La4PdCuZn2 (P-6m2)

This crystal was modelled from Ba4PdCuZn2 (P-6m2) by replacing Ba by La.

The geometry is from rVV10 (our DFT code, 420 eV cutoff) under symmetry constraints. Values from the hybrid HSE06+D3(BJ) (our DFT code) and r2SCAN+D3(BJ) (our DFT code) follow a separate relaxation.

Computing times, on virtual CPUs of a shared AMD EPYC server
Method | k-points | One run
rVV10 (our DFT code) | 9×9×2 | 58 s on 1 CPU
r2SCAN+D3(BJ) (our DFT code) | 9×9×2 | 52 s on 1 CPU
HSE03 (our DFT code) | 7×7×2 | 77 s on 4 CPUs
HSE06+D3(BJ) (our DFT code) | 7×7×2 | 1.7 min on 2 CPUs
One run is the wall time to compute the 8-atom cell from scratch, at fixed geometry with those k-points, plus any analysis of its bands, orbitals and charges, which differs between methods.

The cell's proportions changed by 36% as it relaxed. A machine-learned potential finds that this structure, once disturbed, distorts and gains at least 61 meV per atom. HSE06+D3(BJ) (our DFT code): In tests on layered crystals, this functional made a layer's own lattice about 1% too small, and put the layers about 3% too close. HSE06+D3(BJ) tends to make a metal's bands too wide and its moments too large, so a GGA is often nearer to measurement. The density of states is a broadened average over interpolated bands, and can be 20% or more from the value at the Fermi level itself. The geometry comes from the rVV10 functional, which tends to make lattice constants too large, by up to about 3%.

The crystal is hexagonal (P-6m2). Its primitive cell in POSCAR format:
La4PdCuZn2
1.0
4.5336 0 0
-2.2668 3.9262 0
0 0 12.3709
Cu Zn Pd La
1 2 1 4
Direct
0.6667 0.3333 0.5
0 0 0
0.3333 0.6667 0.5
0.6667 0.3333 0
0 0 0.3625
0 0 0.6375
0.3333 0.6667 0.1453
0.3333 0.6667 0.8547

At 0 K, rVV10 finds no imaginary vibration at the zone centre.

Property | rVV10 | HSE06+D3(BJ) | r2SCAN+D3(BJ)
Formation energy (eV/atom) | −0.315 | −0.325 | −0.315
Volume per atom (Å³) | 27.52 | 23.45 | 25.68
Bulk modulus (GPa) | 33 | n/a | 26
Density of states at E_F (states/eV per atom) | 1.19 | 0.87 | 1.06
Shear modulus (GPa) | 16 | n/a | 17
Debye temperature from elasticity (K) | 171 | n/a | 173

It has no band gap in rVV10. It has none in HSE03 or HSE06+D3(BJ) either. Local-orbital vdW-DF2 in the program SIESTA disagrees on the volume per atom, giving 29.69 Å³.